Computed properties of Mn3NiAl4 (Pmmm)

This crystal was built from Mn3CuAl4 (Pmmm) by replacing Cu by Ni.

PBEsol: plane-wave DFT (VASP), gave the structure
PET-OMat-S: machine-learned potential, relaxed for itself

Computing times, on virtual CPUs of a shared Intel Xeon server
Method | k-points | One run
PBEsol (VASP) | 12×8×4 | not given
PET-OMat-S | n/a | under 1 s on 1 CPU
PBEsol+DMFT (w2dynamics) | 12×8×4 | 11 min on 8 CPUs
One run is the wall time to compute the 8-atom cell from scratch, at fixed geometry with those k-points, plus any analysis of its bands, orbitals and charges, which differs between methods. DMFT's k-points and times are for primitive cells, which can have fewer atoms, and one run covers its bands and all the iterations of its loop.

The formation energy's elemental references include antiferromagnetic fcc Mn. The density of states is a broadened average over interpolated bands, and can be 20% or more from the value at the Fermi level itself. Bulk Mn3NiAl4 was computed with parallel spins. At its relaxed geometry under PBEsol, one antiparallel start ends about 195 meV per magnetic atom higher, and no other order was tried.

Property | PBEsol | PET-OMat-S
Formation energy (eV/atom) | −0.336 | −0.355
Spin moment per atom (μB) | 0.59 | n/a
Volume per atom (Å³) | 12.12 | 12.54
Density of states at E_F (states/eV per atom) | 0.79 | n/a

It has no band gap in PBEsol, and the states at the Fermi level are mainly Mn d. Dynamical mean-field theory (PBEsol+DMFT in w2dynamics; U = 6 eV and J = 0.76 eV on Mn d; U = 8.5 eV and J = 0.93 eV on Ni d) describes the paramagnet at 600 K. Such results depend on U and J. The paramagnet is a bad metal, in which d electrons of Mn scatter too strongly to form quasiparticles, so it has no mass enhancement. It has unscreened d moments of up to 2.2 μB.

At 0 K, PET-OMat-S finds it unstable against strain.

The crystal is orthorhombic (Pmmm). Its primitive cell in JSON:
{"lattice_angstrom": [[-2.9465, 0.0, 0.0], [0.0, -4.0459, 0.0], [0.0, 0.0, 8.1328]], "species": ["Al", "Al", "Al", "Al", "Mn", "Mn", "Mn", "Ni"], "fractional": [[0.5, 0.5, 0.0], [0.5, 0.5, 0.5], [0.5, 0.0, 0.254], [0.5, 0.0, 0.746], [0.0, 0.0, 0.0], [0.0, 0.5, 0.2502], [0.0, 0.5, 0.7498], [0.0, 0.0, 0.5]]}